Relaxed structures: SnZr2MoS8

One point defect at a time was put into SnZr2MoS8: Zr vacancy; Zr interstitial. The perfect cell has 24 atoms. Its lattice was held, and the atoms relaxed.

SnZr2MoS8 (C2/m), relaxed in BLYP (SIESTA):
{"group": "C2/m", "cell": {"a": 12.499, "b": 7.513, "c": 7.707, "beta": 121.79}, "sites": [["Mo", "2c", 0, 0, 0.5], ["S", "4i", 0.2346, 0, 0.7219], ["S", "4i", 0.2378, 0.5, 0.7192], ["S", "8j", 0.0039, 0.231, 0.2768], ["Sn", "2a", 0, 0, 0], ["Zr", "4f", 0.25, 0.25, 0.5]]}

A neutral Zr vacancy in SnZr2MoS8 (C2/m), 24-atom cell, relaxed in r2SCAN (VASP):
23
Lattice="0 -7.3358 0 2.0452 3.6679 6.1878 -12.1641 0 -0.0425" pbc="T T T"
Sn -6.082 -3.668 -0.021
Sn 0 0 0
S -10.211 0.119 1.312
S -7.12 -5.344 1.511
S -4.016 -3.655 1.598
S -7.183 -1.931 1.569
S -10.107 -3.633 1.653
S -1.103 -1.762 1.716
S -3.976 -0.022 1.686
S -1.177 -5.616 1.814
Mo -8.35 -3.438 3.028
Zr -5.059 -1.834 3.073
Mo -1.769 -0.23 3.117
Zr -5.059 1.834 3.073
Zr 1.023 1.834 3.094
S -8.942 1.949 4.332
S -9.016 -1.905 4.429
S -6.143 -3.646 4.459
S -6.103 -0.013 4.548
S -0.012 -0.035 4.492
S -2.936 -1.737 4.576
S -2.999 1.677 4.635
S 0.092 -3.787 4.834

A neutral Zr vacancy in SnZr2MoS8 (C2/m), 24-atom cell, relaxed in PBEsol (VASP):
23
Lattice="0 -7.1993 0 1.9892 3.5997 6.1706 -11.8762 0 -0.0275" pbc="T T T"
Sn -5.938 -3.6 -0.014
Sn 0 0 0
S -9.877 0.185 1.278
S -7.013 -5.244 1.55
S -3.874 -3.594 1.609
S -7.04 -1.872 1.572
S -1.133 -1.769 1.647
S -3.904 -0.023 1.644
S -9.946 -3.471 1.736
S -1.175 -5.468 1.799
Mo -8.137 -3.385 3.078
Zr -4.944 -1.8 3.072
Mo -1.75 -0.215 3.065
Zr -4.944 1.8 3.072
Zr 0.995 1.8 3.085
S -8.712 1.868 4.344
S 0.059 -0.129 4.407
S -5.983 -3.577 4.499
S -8.754 -1.83 4.496
S -6.013 -0.006 4.534
S -2.847 -1.728 4.571
S -2.874 1.644 4.593
S -0.01 -3.785 4.865

A neutral Zr vacancy in SnZr2MoS8 (C2/m), 24-atom cell, relaxed in BLYP (SIESTA):
23
Lattice="0 -7.5128 0 2.1334 3.7564 6.5698 -12.4986 0 -0.1079" pbc="T T T"
Sn -6.249 -3.756 -0.054
Sn 0 0 0
S -10.438 0.255 1.372
S -7.306 -5.459 1.657
S -4.141 -3.745 1.745
S -7.354 -1.987 1.706
S -10.394 -3.679 1.798
S -1.155 -1.768 1.816
S -4.105 -0.019 1.832
S -1.168 -5.775 1.97
Mo -8.565 -3.512 3.141
Zr -5.183 -1.878 3.231
Zr -5.183 1.878 3.231
Mo -1.8 -0.244 3.321
Zr 1.067 1.878 3.285
S -9.197 2.019 4.492
S -6.26 -3.738 4.63
S -9.21 -1.988 4.646
S 0.029 -0.078 4.663
S -6.224 -0.011 4.717
S -3.011 -1.77 4.756
S -3.059 1.702 4.805
S 0.073 -4.011 5.09

A neutral Zr interstitial in SnZr2MoS8 (C2/m), 24-atom cell, relaxed in r2SCAN (VASP):
{"group": "C2/m", "cell": {"a": 13.034, "b": 7.336, "c": 12.164, "beta": 108.49}, "sites": [["Mo", "4i", 0.2489, 0, 0.2659], ["S", "4i", 0.1273, 0.5, 0.8731], ["S", "4i", 0.1278, 0, 0.3738], ["S", "4i", 0.1336, 0, 0.8775], ["S", "4i", 0.135, 0.5, 0.3748], ["S", "8j", 0.1238, 0.2492, 0.1288], ["S", "8j", 0.1327, 0.2707, 0.6354], ["Sn", "2a", 0, 0, 0], ["Sn", "2d", 0, 0.5, 0.5], ["Zr", "2b", 0, 0.5, 0], ["Zr", "4e", 0.25, 0.25, 0], ["Zr", "4f", 0.25, 0.25, 0.5]]}

A neutral Zr interstitial in SnZr2MoS8 (C2/m), 24-atom cell, relaxed in PBEsol (VASP):
{"group": "C2/m", "cell": {"a": 12.967, "b": 7.199, "c": 11.876, "beta": 108.0}, "sites": [["Mo", "4i", 0.2488, 0.5, 0.7497], ["S", "4i", 0.1241, 0.5, 0.8702], ["S", "4i", 0.131, 0, 0.371], ["S", "4i", 0.1331, 0, 0.8733], ["S", "4i", 0.1352, 0.5, 0.3709], ["S", "8j", 0.1249, 0.2499, 0.1332], ["S", "8j", 0.1326, 0.2669, 0.6382], ["Sn", "2a", 0, 0, 0], ["Sn", "2d", 0, 0.5, 0.5], ["Zr", "2b", 0, 0.5, 0], ["Zr", "4e", 0.25, 0.25, 0], ["Zr", "4f", 0.25, 0.25, 0.5]]}

A neutral Zr interstitial in SnZr2MoS8 (C2/m), 24-atom cell, relaxed in BLYP (SIESTA):
{"group": "C2/m", "cell": {"a": 13.815, "b": 7.513, "c": 12.499, "beta": 108.48}, "sites": [["Mo", "4i", 0.249, 0, 0.2735], ["S", "4i", 0.1305, 0.5, 0.8774], ["S", "4i", 0.1314, 0, 0.3762], ["S", "4i", 0.1416, 0.5, 0.3795], ["S", "4i", 0.1421, 0, 0.881], ["S", "8j", 0.1264, 0.2587, 0.1244], ["S", "8j", 0.1421, 0.2696, 0.6385], ["Sn", "2a", 0, 0, 0], ["Sn", "2d", 0, 0.5, 0.5], ["Zr", "2b", 0, 0.5, 0], ["Zr", "4e", 0.25, 0.25, 0], ["Zr", "4f", 0.25, 0.25, 0.5]]}
